Relaxed structures: Pb3SnHf2O9

In Pb3SnHf2O9 at 1.5 GPa, every Pb atom was replaced by Sr or Ba. Each began in the structure of Pb3SnHf2O9, and the atoms and the lattice relaxed at 1.5 GPa within its symmetry.

Pb3SnHf2O9 (P4/mmm), at 1.5 GPa, relaxed in PBEsol (GPAW):
{"group": "P4/mmm", "cell": {"a": 4.104, "c": 12.227}, "sites": [["Hf", "2h", 0.5, 0.5, 0.1677], ["O", "1c", 0.5, 0.5, 0], ["O", "2e", 0, 0.5, 0.5], ["O", "2h", 0.5, 0.5, 0.3361], ["O", "4i", 0, 0.5, 0.1671], ["Pb", "1a", 0, 0, 0], ["Pb", "2g", 0, 0, 0.3367], ["Sn", "1d", 0.5, 0.5, 0.5]]}

Sr3SnHf2O9 (P4/mmm), at 1.5 GPa, relaxed in r2SCAN (VASP):
{"group": "P4/mmm", "cell": {"a": 4.087, "c": 12.21}, "sites": [["Hf", "2h", 0.5, 0.5, 0.1673], ["O", "1c", 0.5, 0.5, 0], ["O", "2e", 0, 0.5, 0.5], ["O", "2h", 0.5, 0.5, 0.3348], ["O", "4i", 0, 0.5, 0.1668], ["Sn", "1d", 0.5, 0.5, 0.5], ["Sr", "1a", 0, 0, 0], ["Sr", "2g", 0, 0, 0.3358]]}

Sr3SnHf2O9 (P4/mmm), at 1.5 GPa, relaxed in PBEsol (GPAW):
{"group": "P4/mmm", "cell": {"a": 4.092, "c": 12.206}, "sites": [["Hf", "2h", 0.5, 0.5, 0.1677], ["O", "1c", 0.5, 0.5, 0], ["O", "2e", 0, 0.5, 0.5], ["O", "2h", 0.5, 0.5, 0.3357], ["O", "4i", 0, 0.5, 0.1671], ["Sn", "1d", 0.5, 0.5, 0.5], ["Sr", "1a", 0, 0, 0], ["Sr", "2g", 0, 0, 0.3367]]}

Ba3SnHf2O9 (P4/mmm), at 1.5 GPa, relaxed in r2SCAN (VASP):
{"group": "P4/mmm", "cell": {"a": 4.148, "c": 12.39}, "sites": [["Ba", "1a", 0, 0, 0], ["Ba", "2g", 0, 0, 0.3352], ["Hf", "2h", 0.5, 0.5, 0.1672], ["O", "1c", 0.5, 0.5, 0], ["O", "2e", 0, 0.5, 0.5], ["O", "2h", 0.5, 0.5, 0.3344], ["O", "4i", 0, 0.5, 0.1668], ["Sn", "1d", 0.5, 0.5, 0.5]]}

Ba3SnHf2O9 (P4/mmm), at 1.5 GPa, relaxed in PBEsol (GPAW):
{"group": "P4/mmm", "cell": {"a": 4.149, "c": 12.379}, "sites": [["Ba", "1a", 0, 0, 0], ["Ba", "2g", 0, 0, 0.3359], ["Hf", "2h", 0.5, 0.5, 0.1675], ["O", "1c", 0.5, 0.5, 0], ["O", "2e", 0, 0.5, 0.5], ["O", "2h", 0.5, 0.5, 0.3353], ["O", "4i", 0, 0.5, 0.1671], ["Sn", "1d", 0.5, 0.5, 0.5]]}
